Relaxed structures: Si3N4

One point defect at a time was put into Si3N4: Si vacancy; N interstitial. The perfect cell has 28 atoms. Its lattice was held, and the atoms relaxed.

A neutral N interstitial in Si3N4 (P63/m), 28-atom cell, spin-polarized, relaxed in PBE (VASP):
29
Lattice="0 0 5.8506 3.8304 6.6344 0 -3.8304 6.6344 0" pbc="T T T"
N -0.805 2.165 0.953
N 2.438 4.737 0.953
N -1.816 6.322 0.953
Si 1.54 7.831 0.953
Si -1.971 8.031 0.953
N -0.277 8.135 0.953
N 0.482 9.223 0.953
Si 0.261 10.929 0.953
Si -0.192 2.813 2.429
N -0.002 4.546 2.392
Si 1.614 5.188 2.428
Si -1.422 5.539 2.446
N 1.603 6.917 2.448
N -2.464 8.695 2.466
N 0.99 11.209 2.493
N -1.049 2.381 3.878
N 2.398 4.627 3.878
N -1.359 6.521 3.878
Si 1.465 7.884 3.878
Si -1.561 8.241 3.878
N 0.037 8.887 3.878
Si 0.18 10.606 3.878
Si -0.192 2.813 5.326
Si 1.614 5.188 5.327
Si -1.422 5.539 5.31
N 1.603 6.917 5.308
N -2.464 8.695 5.29
N 0.99 11.209 5.263
N -0.002 4.546 5.364
